Relaxed structures: TaCoW2

One point defect at a time was put into TaCoW2: Ta vacancy; W vacancy (next to 4 Co and 4 W). The perfect cell has 32 atoms. Its lattice was held, and the atoms relaxed.

TaCoW2 (F-43m), spin-polarized, not the ground state, relaxed in r2SCAN (VASP):
{"group": "F-43m", "cell": {"a": 6.263}, "sites": [["Co", "4d", 0.25, 0.25, 0.75], ["Ta", "4a", 0, 0, 0], ["W", "4b", 0, 0, 0.5], ["W", "4c", 0.25, 0.25, 0.25]]}

A neutral Ta vacancy in TaCoW2 (F-43m), 32-atom cell, spin-polarized, not the ground state, relaxed in r2SCAN (VASP):
{"group": "F-43m", "cell": {"a": 12.526}, "sites": [["Co", "16e", 0.1238, 0.1238, 0.6238], ["Co", "16e", 0.1259, 0.1259, 0.1259], ["Ta", "4b", 0, 0, 0.5], ["Ta", "24g", 0.0029, 0.25, 0.75], ["W", "4c", 0.25, 0.25, 0.25], ["W", "4d", 0.25, 0.25, 0.75], ["W", "16e", 0.1221, 0.1221, 0.8779], ["W", "16e", 0.1249, 0.1249, 0.3751], ["W", "24f", 0, 0, 0.2485]]}

A neutral Ta vacancy in TaCoW2 (F-43m), 32-atom cell, spin-polarized, not the ground state, relaxed in PBEsol (Quantum ESPRESSO):
{"group": "F-43m", "cell": {"a": 12.403}, "sites": [["Co", "16e", 0.1229, 0.1229, 0.6229], ["Co", "16e", 0.1259, 0.1259, 0.1259], ["Ta", "4b", 0, 0, 0.5], ["Ta", "24g", 0.004, 0.25, 0.75], ["W", "4c", 0.25, 0.25, 0.25], ["W", "4d", 0.25, 0.25, 0.75], ["W", "16e", 0.1206, 0.1206, 0.8794], ["W", "16e", 0.1251, 0.1251, 0.3749], ["W", "24f", 0, 0, 0.2486]]}

A neutral W vacancy (next to 4 Co and 4 W) in TaCoW2 (F-43m), 32-atom cell, spin-polarized, not the ground state, relaxed in r2SCAN (VASP):
{"group": "F-43m", "cell": {"a": 12.526}, "sites": [["Co", "16e", 0.1227, 0.1227, 0.3773], ["Co", "16e", 0.1265, 0.1265, 0.8735], ["Ta", "4c", 0.25, 0.25, 0.25], ["Ta", "4d", 0.25, 0.25, 0.75], ["Ta", "24f", 0, 0, 0.2463], ["W", "4b", 0, 0, 0.5], ["W", "16e", 0.1245, 0.1245, 0.6245], ["W", "16e", 0.1263, 0.1263, 0.1263], ["W", "24g", 0.0025, 0.25, 0.25]]}

A neutral W vacancy (next to 4 Co and 4 W) in TaCoW2 (F-43m), 32-atom cell, spin-polarized, not the ground state, relaxed in PBEsol (Quantum ESPRESSO):
{"group": "F-43m", "cell": {"a": 12.403}, "sites": [["Co", "16e", 0.1224, 0.1224, 0.3776], ["Co", "16e", 0.1263, 0.3737, 0.6263], ["Ta", "4c", 0.25, 0.25, 0.25], ["Ta", "4d", 0.25, 0.25, 0.75], ["Ta", "24f", 0, 0, 0.2469], ["W", "4b", 0, 0, 0.5], ["W", "16e", 0.1245, 0.1245, 0.1245], ["W", "16e", 0.1247, 0.1247, 0.6247], ["W", "24g", 0.0032, 0.25, 0.25]]}
